Cubic ZrPtCuSn from first principles

This crystal was derived from ZrRhCuSn (F-43m) by replacing Rh by Pt.

The geometry is from r2SCAN (our DFT code, 500 eV cutoff) under symmetry constraints. Single-point runs followed with RPA@r2SCAN (VASP). Values from the hybrid HSE06 (our DFT code) and PBEsol (our DFT code) follow a separate relaxation.

Computing times, on virtual CPUs of a shared AMD EPYC server
Method | k-points | One run
r2SCAN (our DFT code) | 11×11×11 | 39 s on 1 CPU
r2SCAN (VASP) | 11×11×11 | not given
PBEsol (our DFT code) | 11×11×11 | 22 s on 1 CPU
rMS-RPBEl (VASP) | 11×11×11 | not given
r2SCAN (our DFT code, second run) | 11×11×11 | 27 s on 1 CPU
HSE06 (our DFT code) | 9×9×9 | 43 s on 6 CPUs
RPA@r2SCAN (VASP) | n/a | not given
One run is the wall time to compute the 4-atom cell from scratch, at fixed geometry with those k-points, plus any analysis of its bands, orbitals and charges, which differs between methods. The RPA's time for a cell covers about twenty starts of its program, on the primitive cell and several k-meshes, which count as one run.

The RPA's numerical error is about 5 meV per atom in a crystal with a clear gap and 15 in one without, or at times three times that, so it doesn't resolve smaller differences. The Fermi velocity is from interpolated bands, which at times puts it 10 to 20% too low. HSE06 tends to make a metal's bands too wide and its moments too large, so a GGA is often nearer to measurement. The density of states is a broadened average over interpolated bands, and can be 20% or more from the value at the Fermi level itself.

The crystal is cubic (F-43m). Its primitive cell in POSCAR format:
ZrPtCuSn
1.0
0 3.267 3.267
3.267 0 3.267
3.267 3.267 0
Cu Zr Pt Sn
1 1 1 1
Direct
0.25 0.25 0.25
0 0 0
0.75 0.75 0.75
0.5 0.5 0.5

Property | Method and value
Formation energy (eV/atom) | r2SCAN gives −0.571, HSE06 gives −0.677, PBEsol gives −0.569, RPA@r2SCAN gives −0.618
Volume per atom (Å³) | r2SCAN gives 17.43, HSE06 gives 17.40, PBEsol gives 17.12
Bulk modulus (GPa) | PBEsol gives 158
Density of states at E_F (states/eV per atom) | r2SCAN gives 0.36, HSE06 gives 0.31, PBEsol gives 0.40
Shear modulus (GPa) | PBEsol gives 31
Highest phonon at Γ (cm⁻¹) | HSE06 gives 169, PBEsol gives 163
Mean Fermi velocity (10⁵ m/s) | r2SCAN gives 6.3, HSE06 gives 7.0, PBEsol gives 5.7

It has no band gap in r2SCAN. It has none in HSE06 either.

At 0 K, PBEsol finds no imaginary vibration at the zone centre, though the machine-learned potential MACE-MPA-0 finds it unstable, with imaginary vibration in a supercell of 32 atoms (down to 50i cm⁻¹).